Relaxed structures: U2PN2

In U2PN2, every U atom was replaced by Y or Lu. Each began in the structure of U2PN2, and the atoms and the lattice relaxed within its symmetry.

U2PN2 (I4/mmm), spin-polarized, relaxed in LDA (our DFT code) (doubtful):
{"group": "I4/mmm", "cell": {"a": 3.673, "c": 10.446}, "sites": [["N", "4d", 0, 0.5, 0.25], ["P", "2a", 0, 0, 0], ["U", "4e", 0, 0, 0.3684]]}

U2PN2 (I4/mmm), spin-polarized, relaxed in BEEF-vdW (VASP):
{"group": "I4/mmm", "cell": {"a": 3.755, "c": 11.778}, "sites": [["N", "4d", 0, 0.5, 0.25], ["P", "2a", 0, 0, 0], ["U", "4e", 0, 0, 0.3531]]}

U2PN2 (I4/mmm), spin-polarized, relaxed in HSE06 (our DFT code):
{"group": "I4/mmm", "cell": {"a": 3.731, "c": 11.011}, "sites": [["N", "4d", 0, 0.5, 0.25], ["P", "2a", 0, 0, 0], ["U", "4e", 0, 0, 0.3612]]}

Y2PN2 (I4/mmm), unstable to distortion according to a learned potential, relaxed in LDA (our DFT code):
{"group": "I4/mmm", "cell": {"a": 3.514, "c": 13.037}, "sites": [["N", "4d", 0, 0.5, 0.25], ["P", "2a", 0, 0, 0], ["Y", "4e", 0, 0, 0.3576]]}

Y2PN2 (I4/mmm), unstable to distortion according to a learned potential, relaxed in BEEF-vdW (VASP):
{"group": "I4/mmm", "cell": {"a": 3.615, "c": 13.291}, "sites": [["N", "4d", 0, 0.5, 0.25], ["P", "2a", 0, 0, 0], ["Y", "4e", 0, 0, 0.3565]]}

Y2PN2 (I4/mmm), unstable to distortion according to a learned potential, relaxed in HSE06 (our DFT code):
{"group": "I4/mmm", "cell": {"a": 3.552, "c": 13.316}, "sites": [["N", "4d", 0, 0.5, 0.25], ["P", "2a", 0, 0, 0], ["Y", "4e", 0, 0, 0.3577]]}

Lu2PN2 (I4/mmm), unstable to distortion according to a learned potential, relaxed in LDA (our DFT code):
{"group": "I4/mmm", "cell": {"a": 3.419, "c": 12.612}, "sites": [["Lu", "4e", 0, 0, 0.3585], ["N", "4d", 0, 0.5, 0.25], ["P", "2a", 0, 0, 0]]}

Lu2PN2 (I4/mmm), unstable to distortion according to a learned potential, relaxed in BEEF-vdW (VASP):
{"group": "I4/mmm", "cell": {"a": 3.534, "c": 13.001}, "sites": [["Lu", "4e", 0, 0, 0.3574], ["N", "4d", 0, 0.5, 0.25], ["P", "2a", 0, 0, 0]]}

Lu2PN2 (I4/mmm), unstable to distortion according to a learned potential, relaxed in r2SCAN (VASP):
{"group": "I4/mmm", "cell": {"a": 3.497, "c": 12.914}, "sites": [["Lu", "4e", 0, 0, 0.3577], ["N", "4d", 0, 0.5, 0.25], ["P", "2a", 0, 0, 0]]}

Lu2PN2 (I4/mmm), unstable to distortion according to a learned potential, relaxed in HSE06 (our DFT code):
{"group": "I4/mmm", "cell": {"a": 3.482, "c": 13.003}, "sites": [["Lu", "4e", 0, 0, 0.3579], ["N", "4d", 0, 0.5, 0.25], ["P", "2a", 0, 0, 0]]}

Y2PN2 (I4/mmm), held on the lattice of U2PN2, relaxed in PBEsol (our DFT code):
{"group": "I4/mmm", "cell": {"a": 3.692, "c": 10.98}, "sites": [["N", "4d", 0, 0.5, 0.25], ["P", "2a", 0, 0, 0], ["Y", "4e", 0, 0, 0.3572]]}

Y2PN2 (I4/mmm), held on the lattice of U2PN2, relaxed in LDA (our DFT code):
{"group": "I4/mmm", "cell": {"a": 3.672, "c": 10.446}, "sites": [["N", "4d", 0, 0.5, 0.25], ["P", "2a", 0, 0, 0], ["Y", "4e", 0, 0, 0.3566]]}

Y2PN2 (I4/mmm), held on the lattice of U2PN2, relaxed in BEEF-vdW (VASP):
{"group": "I4/mmm", "cell": {"a": 3.755, "c": 11.777}, "sites": [["N", "4d", 0, 0.5, 0.25], ["P", "2a", 0, 0, 0], ["Y", "4e", 0, 0, 0.3555]]}

Y2PN2 (I4/mmm), held on the lattice of U2PN2, relaxed in HSE06 (our DFT code):
{"group": "I4/mmm", "cell": {"a": 3.731, "c": 11.009}, "sites": [["N", "4d", 0, 0.5, 0.25], ["P", "2a", 0, 0, 0], ["Y", "4e", 0, 0, 0.3532]]}
